Crystal record: NiCo2SiGe (P-6m2)

The starting structure is that of Co3Ge2 (P-6m2), with 1/2 of the Ge replaced by Si and 1/3 of the Co replaced by Ni in one ordered arrangement.

PBE: plane-wave DFT (VASP), gave the structure
PET-OMat-S: machine-learned potential, relaxed for itself

Computing times, on virtual CPUs of a shared server
Method | k-points | One run
PBE (VASP) | 12×12×8 | 1.7 min on 1 CPU
PET-OMat-S | n/a | under 1 s on 1 CPU
One run is the wall time to compute the 5-atom cell from scratch, at fixed geometry with those k-points, plus any analysis of its bands, orbitals and charges, which differs between methods.

The density of states is a broadened average over interpolated bands, and can be 20% or more from the value at the Fermi level itself. The properties listed below are for a state with no moment on Co or Ni.

Property | Method and value
Formation energy (eV/atom) | PBE gives −0.264, PET-OMat-S gives −0.269
Volume per atom (Å³) | PBE gives 12.39, PET-OMat-S gives 12.39
Bulk modulus (GPa) | PET-OMat-S gives 182
Density of states at E_F (states/eV per atom) | PBE gives 0.89

It has no band gap in PBE, and the states at the Fermi level are mainly Co d.

At 0 K, PET-OMat-S finds no imaginary vibration in a supercell of 40 atoms.

The crystal is hexagonal (P-6m2). Its primitive cell in extended XYZ format, in Å:
5
Lattice="3.7902 0 0 -1.8951 3.2824 0 0 0 4.9806" pbc="T T T"
Si 0 2.188 2.49
Co 1.895 1.094 1.23
Co 1.895 1.094 3.75
Ni 0 0 2.49
Ge 0 0 0